Crystal record: Hf3Co2Au3 (P-62m)

The starting structure is a calculated one from the Alexandria database (agm005578848).

How was it computed?
Our DFT code relaxed the cell in r2SCAN, with our DFT code's soft PAW datasets, plane waves to 500 eV, Gaussian smearing of 0.1 eV. That geometry also served for the hybrid HSE06 (our DFT code). A copy was also relaxed with PBEsol (our DFT code).

Computing times, on virtual CPUs of a shared AMD EPYC server
Method | k-points | One run
r2SCAN (our DFT code) | 7×7×12 | 2.1 min on 1 CPU
r2SCAN (VASP) | 7×7×12 | not given
PBEsol (our DFT code) | 7×7×12 | 1.7 min on 1 CPU
r2SCAN (our DFT code, second run) | 7×7×12 | 74 s on 1 CPU
HSE06 (our DFT code) | 7×7×11 | 2.9 min on 16 CPUs
HSE12s (our DFT code) | 7×7×11 | 2.6 min on 16 CPUs
PBEsol+DMFT (w2dynamics) | 10×6×6 | not given
One run is the wall time to compute the 8-atom cell from scratch, at fixed geometry with those k-points, plus any analysis of its bands, orbitals and charges, which differs between methods. DMFT's k-points and times are for primitive cells, which can have fewer atoms, and one run covers its bands and all the iterations of its loop.

The properties listed below are for a state with no moment on Co. HSE06 tends to make a metal's bands too wide and its moments too large, so a GGA is often nearer to measurement. The density of states is a broadened average over interpolated bands, and can be 20% or more from the value at the Fermi level itself.

Where are the atoms?
data_Hf3Co2Au3
_symmetry_space_group_name_H-M 'P-62m'
_symmetry_Int_Tables_number 189
_cell_length_a 6.973
_cell_length_b 6.973
_cell_length_c 3.187
_cell_angle_alpha 90
_cell_angle_beta 90
_cell_angle_gamma 120
loop_
_atom_site_label
_atom_site_fract_x
_atom_site_fract_y
_atom_site_fract_z
Co1 0.3333 0.6667 0.5
Hf1 0 0.5794 0
Au1 0 0.2337 0.5

What does the calculation predict?
Property | Method and value
Formation energy (eV/atom) | r2SCAN gives −0.478, PBEsol gives −0.544
Volume per atom (Å³) | r2SCAN gives 16.78, PBEsol gives 16.46
Bulk modulus (GPa) | PBEsol gives 174
Density of states at E_F (states/eV per atom) | r2SCAN gives 0.54, HSE06 gives 0.44, PBEsol gives 0.60
Shear modulus (GPa) | PBEsol gives 73
Debye temperature from elasticity (K) | PBEsol gives 283

It has no band gap in r2SCAN, and the states at the Fermi level are mainly Hf d and Co d. It has none in HSE06 or HSE12s either. Dynamical mean-field theory (PBEsol+DMFT in w2dynamics; U = 7.3 eV and J = 0.88 eV on Co d) describes the paramagnet at 600 K. Such results depend on U and J. The paramagnet is a Fermi liquid. It has a mass enhancement of 1.1 and no large unscreened d moment.

What is known of its stability?
At 0 K, PBEsol finds no imaginary vibration at the zone centre.